Crystal record: Mo3PtSe2S2Te4 (Cm)

This crystal was built from Re3PtS4Te4 (R3m; itself made from ReSTe by substitution) by replacing Re by Mo, then replacing 50% of the S by Se in an ordered pattern.

Structure relaxed by r2SCAN in the program VASP. Also run on that structure: the hybrid HSE06 (VASP). Relaxed separately: PBEsol (Quantum ESPRESSO).

Computing times, on virtual CPUs of a shared Intel Xeon server
Method | k-points | One run
r2SCAN (VASP) | 5×5×5 | not given
r2SCAN (GPAW) | 5×5×5 | 4.7 min on 8 CPUs
PBEsol (Quantum ESPRESSO) | 5×5×5 | not given
revTPSS (VASP) | 5×5×5 | not given
MVS (VASP) | 5×5×5 | not given
HSE06 (VASP) | 6×6×6 | not given
One run is the wall time to compute the 12-atom cell from scratch, at fixed geometry with those k-points, plus any analysis of its bands, orbitals and charges, which differs between methods. HSE06 (VASP) takes its exact exchange from every second k-point along each axis.

The formation energy's elemental references include the S8 molecule. HSE06 tends to make a metal's bands too wide and its moments too large, so a GGA is often nearer to measurement. The density of states is a broadened average over interpolated bands, and can be 20% or more from the value at the Fermi level itself. The k-mesh alone can make changes of about 3% in the density of states, so its trend here is hardly resolved.

data_Mo3PtSe2S2Te4
_symmetry_space_group_name_H-M 'Cm'
_symmetry_Int_Tables_number 8
_cell_length_a 12.513
_cell_length_b 7.246
_cell_length_c 7.452
_cell_angle_alpha 90
_cell_angle_beta 124.11
_cell_angle_gamma 90
loop_
_atom_site_label
_atom_site_fract_x
_atom_site_fract_y
_atom_site_fract_z
Se1 0.8665 0 0.5989
S1 0.1252 0.2561 0.1173
Se2 0.8579 0 0.1206
Te1 0.3708 0 0.6302
Te2 0.1314 0.2369 0.6299
Te3 0.3753 0 0.1207
Mo1 0.4041 0.3048 0.9011
Mo2 0.0969 0 0.903
Pt1 0.1112 0 0.3299

Property | Method and value
Formation energy (eV/atom) | r2SCAN gives −0.487, PBEsol gives −0.447
Volume per atom (Å³) | r2SCAN gives 23.31, PBEsol gives 22.12
Density of states within 0.4 eV of E_F (states/eV per atom) | r2SCAN gives 0.32, HSE06 gives 0.20, PBEsol gives 0.37

It has no band gap in r2SCAN, and the states at the Fermi level are mainly Te p and Mo d. It has none in HSE06 either.

At 0 K, the machine-learned potential PET-MAD-S 1.6 finds no imaginary vibration at the zone centre. Its r2SCAN energy of mixing from Mo3PtS4Te4 and Mo3PtSe4Te4 in the R3m structure is +6 meV/atom.